NaLi3O4 (Cm)

NaLi3O4 was built from LiO (C2/m) by replacing 25% of the Li by Na in an ordered pattern.

How was it computed?
Structure relaxed by r2SCAN in the program VASP. Also run on that structure: the hybrid r2SCANh (VASP). Relaxed separately: PBEsol (VASP).

Computing times, on virtual CPUs of a shared Intel Xeon server
Method | k-points | One run
r2SCAN (VASP) | 7×7×5 | 2.1 min on 1 CPU
PBEsol (VASP) | 7×7×5 | 45 s on 1 CPU
TASK (VASP) | 7×7×5 | 8.8 min on 1 CPU
r2SCANh (VASP) | 4×4×3 | 2.9 min on 4 CPUs
RPA@r2SCAN (VASP) | n/a | 25 min on 8 CPUs
One run is the wall time to compute the 8-atom cell from scratch, at fixed geometry with those k-points, plus any analysis of its bands, orbitals and charges, which differs between methods. The RPA's time for a cell covers about twenty starts of its program, on the primitive cell and several k-meshes, which count as one run.

r2SCANh is a global hybrid on r2SCAN.

Where are the atoms?
{"space_group": "Cm (No. 8)", "abc_angstrom": [7.876, 3.623, 5.965], "angles": [90, 108.82, 90], "sites": [["Na", "2a", 0.8729, 0, 0.1045], ["Li", "2a", 0.3737, 0, 0.5949], ["Li", "2a", 0.6302, 0, 0.4077], ["Li", "2a", 0.1083, 0, 0.8822], ["O", "2a", 0.6518, 0, 0.7637], ["O", "2a", 0.1685, 0, 0.2553], ["O", "2a", 0.829, 0, 0.7081], ["O", "2a", 0.3657, 0, 0.2836]]}

What does the calculation predict?
Property | r2SCAN | r2SCANh | PBEsol
Band gap (eV) | 2.67 | 3.75 | 2.04
Formation energy (eV/atom) | −1.424 | n/a | −1.313
Volume per atom (Å³) | 10.07 | n/a | 10.19
Mean static permittivity | n/a | n/a | 10.0
Harmonic-mean electron mass (m_e) | 1.174 | n/a | 1.186
Mean electronic permittivity | n/a | n/a | 2.79

In r2SCAN the gap is direct in this ordered cell; the valence edge is mainly O p; the conduction edge is mainly O p and O s. TASK in the program VASP disagrees on the harmonic-mean electron mass, giving 1.494 m_e. Local-orbital AM05 in the program SIESTA has no result, as its relaxation didn't settle in 14 steps. The hybrid HSE06 in the program VASP has no result, as it relaxes the crystal to another structure.

What is known of its stability?
At 0 K, PBEsol finds it unstable against strain. The RPA's numerical error is about 5 meV per atom in a crystal with a clear gap and 15 in one without, or at times three times that, so it doesn't resolve smaller differences. In RPA@r2SCAN (VASP), at the r2SCAN geometry, this crystal's formation energy from the elements is −1.442 eV/atom.